Relaxed structures: GaBP2

In GaBP2, every Ga atom was replaced by Al or In. Each began in the structure of GaBP2, and the atoms and the lattice relaxed within its symmetry.

GaBP2 (P3m1), relaxed in PBE (GPAW):
{"group": "P3m1", "cell": {"a": 3.541, "c": 6.002}, "sites": [["B", "1a", 0, 0, 0.0051], ["Ga", "1b", "1/3", "2/3", 0.5064], ["P", "1a", 0, 0, 0.3355], ["P", "1b", "1/3", "2/3", 0.9031]]}

InBP2 (P3m1), relaxed in PBEsol (VASP):
{"group": "P3m1", "cell": {"a": 3.601, "c": 6.309}, "sites": [["B", "1a", 0, 0, 0.0064], ["In", "1b", "1/3", "2/3", 0.5153], ["P", "1a", 0, 0, 0.3154], ["P", "1b", "1/3", "2/3", 0.9129]]}

InBP2 (P3m1), held on the lattice of GaBP2, relaxed in PBEsol (VASP):
{"group": "P3m1", "cell": {"a": 3.488, "c": 5.907}, "sites": [["B", "1a", 0, 0, 0.9974], ["In", "1b", "1/3", "2/3", 0.5198], ["P", "1a", 0, 0, 0.315], ["P", "1b", "1/3", "2/3", 0.9178]]}

InBP2 (P3m1), held on the lattice of GaBP2, relaxed in PBE (GPAW):
{"group": "P3m1", "cell": {"a": 3.541, "c": 6.002}, "sites": [["B", "1a", 0, 0, 0.0003], ["In", "1b", "1/3", "2/3", 0.5177], ["P", "1a", 0, 0, 0.316], ["P", "1b", "1/3", "2/3", 0.916]]}
